W4BC (P2/c)

W4BC was modelled from W2C (Pbcn) by making a 1 + 1 superlattice of C and B (100) planes.

We optimised the atoms and lattice with plane-wave r2SCAN in VASP, keeping the symmetry. We then ran the hybrid HSE06 (VASP) on the result. For comparison we relaxed it with the machine-learned potential PET-MAD-S 1.6.

Computing times, on virtual CPUs of a shared Intel Xeon server
Method | k-points | One run
r2SCAN (VASP) | 7×7×6 | not given
r2SCAN (GPAW) | 7×7×6 | 5 min on 8 CPUs
OFR2 (VASP) | 7×7×6 | not given
MS2 (VASP) | 7×7×6 | not given
HSE06 (VASP) | 6×6×6 | not given
PET-MAD-S 1.6 | n/a | under 1 s on 1 CPU
One run is the wall time to compute the 12-atom cell from scratch, at fixed geometry with those k-points, plus any analysis of its bands, orbitals and charges, which differs between methods. HSE06 (VASP) takes its exact exchange from every second k-point along each axis.

The formation energy's elemental references include diamond-cubic C. HSE06 tends to make a metal's bands too wide and its moments too large, so a GGA is often nearer to measurement. The density of states is a broadened average over interpolated bands, and can be 20% or more from the value at the Fermi level itself.

Formation energy (eV/atom): r2SCAN gives −0.075, PET-MAD-S 1.6 gives −0.084
Volume per atom (Å³): r2SCAN gives 12.76, PET-MAD-S 1.6 gives 12.72
Bulk modulus (GPa): PET-MAD-S 1.6 gives 310
Density of states within 0.4 eV of E_F (states/eV per atom): r2SCAN gives 0.42, HSE06 gives 0.34

It has no band gap in r2SCAN, and the states at the Fermi level are mainly W d. It has none in HSE06 either.

At 0 K, PET-MAD-S 1.6 finds no imaginary vibration in a supercell of 48 atoms.

{"space_group": "P2/c (No. 13)", "abc_angstrom": [4.723, 6.123, 5.295], "angles": [90, 90.03, 90], "sites": [["B", "2e", 0, 0.3776, 0.25], ["C", "2f", 0.5, 0.1201, 0.75], ["W", "4g", 0.2418, 0.117, 0.0771], ["W", "4g", 0.2654, 0.6194, 0.0789]]}